Relaxed structures: In2CF2

In In2CF2, every F atom was replaced by H or Cl. Each began in the structure of In2CF2, and the atoms and the lattice relaxed within its symmetry.

In2CF2 (P-3m1), relaxed in r2SCAN (our DFT code):
{"group": "P-3m1", "cell": {"a": 3.582, "c": 5.896}, "sites": [["C", "1a", 0, 0, 0], ["F", "2d", "1/3", "2/3", 0.6098], ["In", "2d", "1/3", "2/3", 0.2012]]}

In2CF2 (P-3m1), relaxed in PBEsol (our DFT code):
{"group": "P-3m1", "cell": {"a": 3.563, "c": 5.955}, "sites": [["C", "1a", 0, 0, 0], ["F", "2d", "1/3", "2/3", 0.6127], ["In", "2d", "1/3", "2/3", 0.1986]]}

In2CF2 (P-3m1), relaxed in LDA (Quantum ESPRESSO):
{"group": "P-3m1", "cell": {"a": 3.547, "c": 5.766}, "sites": [["C", "1a", 0, 0, 0], ["F", "2d", "1/3", "2/3", 0.6076], ["In", "2d", "1/3", "2/3", 0.202]]}

In2CF2 (P-3m1), relaxed in revTPSS (VASP):
{"group": "P-3m1", "cell": {"a": 3.6, "c": 5.898}, "sites": [["C", "1a", 0, 0, 0], ["F", "2d", "1/3", "2/3", 0.6101], ["In", "2d", "1/3", "2/3", 0.1998]]}

In2CF2 (P-3m1), relaxed in TM (VASP):
{"group": "P-3m1", "cell": {"a": 3.582, "c": 5.871}, "sites": [["C", "1a", 0, 0, 0], ["F", "2d", "1/3", "2/3", 0.6093], ["In", "2d", "1/3", "2/3", 0.1995]]}

In2CF2 (P-3m1), relaxed in r2SCAN0 (our DFT code):
{"group": "P-3m1", "cell": {"a": 3.555, "c": 5.813}, "sites": [["C", "1a", 0, 0, 0], ["F", "2d", "1/3", "2/3", 0.6077], ["In", "2d", "1/3", "2/3", 0.201]]}

In2CF2 (P-3m1), relaxed in HSE06 (VASP):
{"group": "P-3m1", "cell": {"a": 3.539, "c": 6.066}, "sites": [["C", "1a", 0, 0, 0], ["F", "2d", "1/3", "2/3", 0.6173], ["In", "2d", "1/3", "2/3", 0.1947]]}

In2CH2 (P-3m1), relaxed in PBEsol (our DFT code):
{"group": "P-3m1", "cell": {"a": 3.504, "c": 7.826}, "sites": [["C", "1a", 0, 0, 0], ["H", "2d", "1/3", "2/3", 0.3723], ["In", "2d", "1/3", "2/3", 0.1515]]}

In2CH2 (P-3m1), relaxed in LDA (Quantum ESPRESSO):
{"group": "P-3m1", "cell": {"a": 3.46, "c": 7.394}, "sites": [["C", "1a", 0, 0, 0], ["H", "2d", "1/3", "2/3", 0.3921], ["In", "2d", "1/3", "2/3", 0.1593]]}

In2CH2 (P-3m1), relaxed in TM (VASP):
{"group": "P-3m1", "cell": {"a": 3.499, "c": 7.604}, "sites": [["C", "1a", 0, 0, 0], ["H", "2d", "1/3", "2/3", 0.3841], ["In", "2d", "1/3", "2/3", 0.1568]]}

In2CH2 (P-3m1), relaxed in r2SCAN0 (our DFT code):
{"group": "P-3m1", "cell": {"a": 3.506, "c": 8.042}, "sites": [["C", "1a", 0, 0, 0], ["H", "2d", "1/3", "2/3", 0.3595], ["In", "2d", "1/3", "2/3", 0.1465]]}

In2CH2 (P-3m1), relaxed in HSE06 (our DFT code):
{"group": "P-3m1", "cell": {"a": 3.524, "c": 8.191}, "sites": [["C", "1a", 0, 0, 0], ["H", "2d", "1/3", "2/3", 0.3543], ["In", "2d", "1/3", "2/3", 0.1443]]}

In2CCl2 (P-3m1), relaxed in PBEsol (our DFT code):
{"group": "P-3m1", "cell": {"a": 3.533, "c": 9.45}, "sites": [["C", "1a", 0, 0, 0], ["Cl", "2d", "1/3", "2/3", 0.6873], ["In", "2d", "1/3", "2/3", 0.1272]]}

In2CCl2 (P-3m1), relaxed in LDA (Quantum ESPRESSO):
{"group": "P-3m1", "cell": {"a": 3.494, "c": 8.762}, "sites": [["C", "1a", 0, 0, 0], ["Cl", "2d", "1/3", "2/3", 0.6654], ["In", "2d", "1/3", "2/3", 0.1363]]}

In2CCl2 (P-3m1), relaxed in revTPSS (VASP):
{"group": "P-3m1", "cell": {"a": 3.556, "c": 9.658}, "sites": [["C", "1a", 0, 0, 0], ["Cl", "2d", "1/3", "2/3", 0.6924], ["In", "2d", "1/3", "2/3", 0.1245]]}

In2CCl2 (P-3m1), relaxed in TM (VASP):
{"group": "P-3m1", "cell": {"a": 3.531, "c": 8.962}, "sites": [["C", "1a", 0, 0, 0], ["Cl", "2d", "1/3", "2/3", 0.6691], ["In", "2d", "1/3", "2/3", 0.1336]]}

In2CCl2 (P-3m1), relaxed in HSE06 (our DFT code):
{"group": "P-3m1", "cell": {"a": 3.542, "c": 9.87}, "sites": [["C", "1a", 0, 0, 0], ["Cl", "2d", "1/3", "2/3", 0.7011], ["In", "2d", "1/3", "2/3", 0.1212]]}
